Relaxed structures: W2B3

Superlattices of W2B3 and W2C3 were built with (001) interfaces. Each has n planes of B and then n of C, and n was varied. Each stands free: its atoms and lattice relaxed, so the two kinds of layer share one in-plane lattice. The two pure crystals are given unstrained, in the same structure.

W4B3C3 (Amm2), 1 + 1 superlattice, unstable to distortion according to a learned potential, relaxed in PBEsol (doubtful: the cells may differ in a second way, such as a distortion that only some of them made, so their differences needn't come from the stated change):
{"group": "Amm2", "cell": {"a": 2.9, "b": 2.984, "c": 25.806}, "sites": [["B", "2a", 0, 0, 0.3045], ["B", "2a", 0, 0, 0.5331], ["B", "2a", 0, 0, 0.6295], ["C", "2b", 0.5, 0, 0.3923], ["C", "2b", 0.5, 0, 0.5307], ["C", "2b", 0.5, 0, 0.6684], ["W", "2a", 0, 0, 0.1979], ["W", "2a", 0, 0, 0.874], ["W", "2b", 0.5, 0, 0.0935], ["W", "2b", 0.5, 0, 0.7763]]}

W4B3C3 (Amm2), 1 + 1 superlattice, unstable to distortion according to a learned potential, relaxed in HSE06 (doubtful: the cells may differ in a second way, such as a distortion that only some of them made, so their differences needn't come from the stated change):
{"group": "Amm2", "cell": {"a": 2.892, "b": 2.981, "c": 27.46}, "sites": [["B", "2a", 0, 0, 0.299], ["B", "2a", 0, 0, 0.541], ["B", "2a", 0, 0, 0.6331], ["C", "2b", 0.5, 0, 0.3819], ["C", "2b", 0.5, 0, 0.5404], ["C", "2b", 0.5, 0, 0.67], ["W", "2a", 0, 0, 0.1977], ["W", "2a", 0, 0, 0.8648], ["W", "2b", 0.5, 0, 0.0996], ["W", "2b", 0.5, 0, 0.7725]]}

W4B3C3 (C2/m), 2 + 2 superlattice, relaxed in PBEsol:
{"group": "C2/m", "cell": {"a": 19.962, "b": 2.944, "c": 6.698, "beta": 93.81}, "sites": [["B", "4i", 0.0293, 0.5, 0.5868], ["B", "4i", 0.1226, 0.5, 0.5651], ["B", "4i", 0.1681, 0.5, 0.3623], ["C", "4i", 0.0314, 0.5, 0.072], ["C", "4i", 0.0982, 0.5, 0.9953], ["C", "4i", 0.2188, 0.5, 0.8751], ["W", "4i", 0.061, 0, 0.3386], ["W", "4i", 0.0806, 0, 0.7681], ["W", "4i", 0.1763, 0, 0.0861], ["W", "4i", 0.2109, 0, 0.6428]]}

W4B3C3 (C2/m), 2 + 2 superlattice, relaxed in HSE06:
{"group": "C2/m", "cell": {"a": 19.935, "b": 2.948, "c": 6.708, "beta": 93.79}, "sites": [["B", "4i", 0.0291, 0.5, 0.5864], ["B", "4i", 0.1228, 0.5, 0.5662], ["B", "4i", 0.1675, 0.5, 0.3627], ["C", "4i", 0.0316, 0.5, 0.0711], ["C", "4i", 0.0979, 0.5, 0.992], ["C", "4i", 0.2193, 0.5, 0.8748], ["W", "4i", 0.061, 0, 0.3396], ["W", "4i", 0.0802, 0, 0.7667], ["W", "4i", 0.1761, 0, 0.0853], ["W", "4i", 0.2109, 0, 0.6428]]}

W2C3 (Cmcm), unstable to distortion according to a learned potential, relaxed in r2SCAN:
{"group": "Cmcm", "cell": {"a": 2.827, "b": 17.538, "c": 3.876}, "sites": [["C", "4c", 0, 0.3117, 0.25], ["C", "4c", 0, 0.4071, 0.75], ["C", "4c", 0, 0.4875, 0.75], ["W", "4c", 0, 0.0869, 0.75], ["W", "4c", 0, 0.1894, 0.25]]}

W2C3 (Cmcm), unstable to distortion according to a learned potential, relaxed in PBEsol:
{"group": "Cmcm", "cell": {"a": 2.808, "b": 17.525, "c": 3.824}, "sites": [["C", "4c", 0, 0.3126, 0.25], ["C", "4c", 0, 0.4062, 0.75], ["C", "4c", 0, 0.4872, 0.75], ["W", "4c", 0, 0.0859, 0.75], ["W", "4c", 0, 0.1907, 0.25]]}

W2C3 (Cmcm), unstable to distortion according to a learned potential, relaxed in HSE06:
{"group": "Cmcm", "cell": {"a": 2.814, "b": 17.544, "c": 3.819}, "sites": [["C", "4c", 0, 0.312, 0.75], ["C", "4c", 0, 0.4067, 0.25], ["C", "4c", 0, 0.4869, 0.25], ["W", "4c", 0, 0.0865, 0.25], ["W", "4c", 0, 0.1895, 0.75]]}
